Zn8S5Se2Te (P3m1)

The starting structure is that of ZnS (P6_3mc), with 1/8 of the S replaced by Te and 1/4 of the S replaced by Se in one ordered arrangement.

Our DFT code relaxed the cell in r2SCAN, with our DFT code's soft PAW datasets, plane waves to 500 eV, Gaussian smearing of 0.02 eV. That geometry also served for the hybrid HSE06 (VASP).

Computing times, on virtual CPUs of a shared AMD EPYC server
Method | k-points | One run
r2SCAN (our DFT code) | 8×8×1 | 65 s on 1 CPU
r2SCAN (GPAW) | 8×8×1 | not given
r2SCAN+D3(BJ)-ATM (our DFT code) | 8×8×1 | 41 s on 1 CPU
M08-HX (VASP) | 5×5×1 | not given
HSE06 (VASP) | 5×5×1 | not given
One run is the wall time to compute the 16-atom cell from scratch, at fixed geometry with those k-points, plus any analysis of its bands, orbitals and charges, which differs between methods.

Spin-orbit coupling is left out of the properties listed below, though the crystal holds Te. The formation energy's elemental references include the S8 molecule. For the thermal conductivity, force constants were fitted to randomly displaced supercells, with k-meshes of their own, for the phonons' Boltzmann equation with three-phonon, four-phonon and isotope scattering. The crystal is perfect, ordered and at its 0 K volume, and conduction and scattering by electrons are left out. With r2SCAN or PBEsol, half of about 90 measured crystals came within a fifth and nine in ten within a factor of 2, not counting the softest and most anharmonic, for which no value is given. A random alloy can conduct several times less than an ordered one, and tens of times less if its masses differ widely.

Property | Method and value
Band gap (eV) | r2SCAN gives 0.67, HSE06 gives 1.15
Formation energy (eV/atom) | r2SCAN gives −0.867
Volume per atom (Å³) | r2SCAN gives 21.40
Mean lattice thermal conductivity at 300 K (W/(m K)) | r2SCAN gives 10.0

In r2SCAN the gap is direct; the valence edge is mainly Te p; the conduction edge is mainly Zn s and S s. M08-HX typically makes a semiconductor's gap 2.1 eV too wide. The hybrid M08-HX in the program VASP disagrees on the band gap, giving 3.57 eV. LDA in the program VASP disagrees on the band gap, giving 0.06 eV.

At 0 K, r2SCAN finds no imaginary vibration at the zone centre.

The crystal is trigonal (P3m1). Its primitive cell in POSCAR format:
Zn8S5Se2Te
1.0
3.9233 0 0
-1.9616 3.3977 0
0 0 25.6843
S Zn Se Te
5 8 2 1
Direct
0.3333 0.6667 0.5839
0 0 0.9782
0.6667 0.3333 0.2164
0.6667 0.3333 0.4648
0.3333 0.6667 0.0973
0.6667 0.3333 0.7591
0.6667 0.3333 0.1253
0.3333 0.6667 0.0063
0 0 0.8875
0 0 0.2444
0.6667 0.3333 0.3741
0.3333 0.6667 0.4928
0 0 0.6121
0 0 0.3401
0.6667 0.3333 0.8536
0 0 0.7146